Relaxed structures: CsAuSe

One point defect at a time was put into CsAuSe: Cs vacancy; Cs-on-Au antisite; Cu interstitial. The perfect cell has 24 atoms. Its lattice was held, and the atoms relaxed.

CsAuSe (Cmcm), relaxed in PBE (GPAW):
{"group": "Cmcm", "cell": {"a": 7.352, "b": 8.794, "c": 7.349}, "sites": [["Au", "4a", 0, 0, 0], ["Cs", "4c", 0, 0.364, 0.75], ["Se", "4c", 0, 0.1868, 0.25]]}

A neutral Cs vacancy in CsAuSe (Cmcm), 24-atom cell, relaxed in PBE (GPAW):
{"group": "Fmm2", "cell": {"a": 14.697, "b": 14.705, "c": 17.588}, "sites": [["Au", "8d", 0.1234, 0, 0.3704], ["Au", "8d", 0.1267, 0, 0.878], ["Au", "16e", 0.1247, 0.2459, 0.1275], ["Cs", "4a", 0, 0, 0.0617], ["Cs", "8b", 0.25, 0.25, 0.4464], ["Cs", "8c", 0, 0.2464, 0.3096], ["Cs", "8d", 0.2154, 0, 0.6782], ["Se", "4a", 0, 0, 0.2772], ["Se", "4a", 0, 0, 0.7878], ["Se", "8b", 0.25, 0.25, 0.2195], ["Se", "8c", 0, 0.2476, 0.0355], ["Se", "8d", 0.2449, 0, 0.4656]]}

A neutral Cs-on-Au antisite in CsAuSe (Cmcm), 24-atom cell, relaxed in PBE (GPAW):
24
Lattice="-7.3523 0 -7.3486 7.3523 0 -7.3486 0 -8.7941 7.3486" pbc="T T T"
Cs 1.261 -0.553 -11.383
Cs -3.792 -1.278 -9.173
Cs -0.188 -5.343 -9.118
Se -0.26 -1.667 -8.672
Cs 3.833 -1.104 -8.632
Au -0.063 -8.677 -7.359
Au 3.608 -4.256 -7.25
Se -0.059 -6.786 -5.789
Se -3.905 -2.799 -5.729
Cs -0.113 -3.151 -5.435
Se 3.689 -2.727 -5.308
Au -3.857 -4.208 -3.715
Au 3.572 -4.512 -3.619
Cs -0.153 -5.847 -2.236
Se 3.446 -6.269 -1.903
Se -3.8 -5.787 -1.826
Se -0.046 -1.698 -1.711
Au 3.399 -4.557 -0.121
Au 0 -8.653 0.285
Cs -0.18 -3.645 1.313
Cs -3.332 -7.428 1.504
Cs 3.755 -7.46 2.038
Se 0.176 -7.031 2.14
Au 0.017 -8.77 3.874

A neutral Cu interstitial in CsAuSe (Cmcm), 24-atom cell, relaxed in PBE (GPAW):
25
Lattice="-7.3523 0 -7.3486 7.3523 0 -7.3486 0 -8.7941 7.3486" pbc="T T T"
Cs -0.293 -5.618 -9.186
Cs 4.303 -1.443 -9.186
Se 0.477 -1.267 -9.186
Cs -3.27 -1.228 -9.186
Au 3.604 -4.468 -7.358
Se -0.413 -7.116 -5.744
Cs 0.211 -3.178 -5.602
Se -3.481 -2.846 -5.502
Se 3.872 -2.846 -5.521
Au 0.012 -8.528 -3.786
Au -3.748 -4.468 -3.665
Au 3.651 -4.466 -3.65
Au 0.085 -0.043 -3.586
Cu 1.788 -7.968 -1.837
Se 3.363 -6.197 -1.837
Se -3.996 -6.113 -1.837
Cs -0.414 -5.323 -1.837
Se 0.554 -1.721 -1.837
Au 0.085 -0.043 -0.088
Au 3.651 -4.466 -0.024
Au 0.012 -8.528 0.112
Cs -4.009 -7.685 1.813
Cs 3.343 -7.685 1.861
Cs 0.211 -3.178 1.928
Se -0.413 -7.116 2.069
